Relaxed structures: ScAlN2

Biaxial strain was applied to ScAlN2 in the (0001) plane. Positive strain is tensile. The atoms and the rest of the lattice relaxed, so that the only stress is the imposed one.

ScAlN2 (P3m1), relaxed in PBEsol (VASP):
{"group": "P3m1", "cell": {"a": 3.327, "c": 5.118}, "sites": [["Al", "1a", 0, 0, 0.4994], ["N", "1a", 0, 0, 0.8672], ["N", "1c", "2/3", "1/3", 0.4065], ["Sc", "1c", "2/3", "1/3", 0.9869]]}

ScAlN2 (P3m1), -1.2% biaxial strain in the (0001) plane, relaxed in PBEsol (VASP):
{"group": "P3m1", "cell": {"a": 3.287, "c": 5.203}, "sites": [["Al", "1a", 0, 0, 0.5015], ["N", "1a", 0, 0, 0.8632], ["N", "1c", "2/3", "1/3", 0.4037], ["Sc", "1c", "2/3", "1/3", 0.9915]]}

ScAlN2 (P3m1), -1.2% biaxial strain in the (0001) plane, relaxed in LDA (GPAW):
{"group": "P3m1", "cell": {"a": 3.269, "c": 5.109}, "sites": [["Al", "1a", 0, 0, 0.5], ["N", "1a", 0, 0, 0.8663], ["N", "1c", "2/3", "1/3", 0.4045], ["Sc", "1c", "2/3", "1/3", 0.9893]]}

ScAlN2 (P3m1), +1.2% biaxial strain in the (0001) plane, relaxed in PBEsol (VASP):
{"group": "P3m1", "cell": {"a": 3.367, "c": 5.015}, "sites": [["Al", "1a", 0, 0, 0.4965], ["N", "1a", 0, 0, 0.8721], ["N", "1c", "2/3", "1/3", 0.4102], ["Sc", "1c", "2/3", "1/3", 0.9812]]}

ScAlN2 (P3m1), +1.2% biaxial strain in the (0001) plane, relaxed in LDA (GPAW):
{"group": "P3m1", "cell": {"a": 3.349, "c": 4.889}, "sites": [["Al", "1a", 0, 0, 0.4933], ["N", "1a", 0, 0, 0.8769], ["N", "1c", "2/3", "1/3", 0.4128], ["Sc", "1c", "2/3", "1/3", 0.977]]}

ScAlN2 (P3m1), +2.4% biaxial strain in the (0001) plane, relaxed in PBEsol (VASP):
{"group": "P3m1", "cell": {"a": 3.407, "c": 4.884}, "sites": [["Al", "1a", 0, 0, 0.492], ["N", "1a", 0, 0, 0.8786], ["N", "1c", "2/3", "1/3", 0.4154], ["Sc", "1c", "2/3", "1/3", 0.9739]]}

ScAlN2 (P3m1), +2.4% biaxial strain in the (0001) plane, relaxed in LDA (GPAW):
{"group": "P3m1", "cell": {"a": 3.388, "c": 4.726}, "sites": [["Al", "1a", 0, 0, 0.4865], ["N", "1a", 0, 0, 0.8856], ["N", "1c", "2/3", "1/3", 0.42], ["Sc", "1c", "2/3", "1/3", 0.9679]]}

ScAlN2 (P3m1), +2.4% biaxial strain in the (0001) plane, other dimensions held, relaxed in PBEsol (VASP):
{"group": "P3m1", "cell": {"a": 3.407, "c": 5.118}, "sites": [["Al", "1a", 0, 0, 0.4992], ["N", "1a", 0, 0, 0.8705], ["N", "1c", "2/3", "1/3", 0.4079], ["Sc", "1c", "2/3", "1/3", 0.9824]]}

ScAlN2 (P3m1), +2.4% biaxial strain in the (0001) plane, other dimensions held, relaxed in LDA (GPAW):
{"group": "P3m1", "cell": {"a": 3.388, "c": 5.012}, "sites": [["Al", "1a", 0, 0, 0.4969], ["N", "1a", 0, 0, 0.8741], ["N", "1c", "2/3", "1/3", 0.4095], ["Sc", "1c", "2/3", "1/3", 0.9794]]}
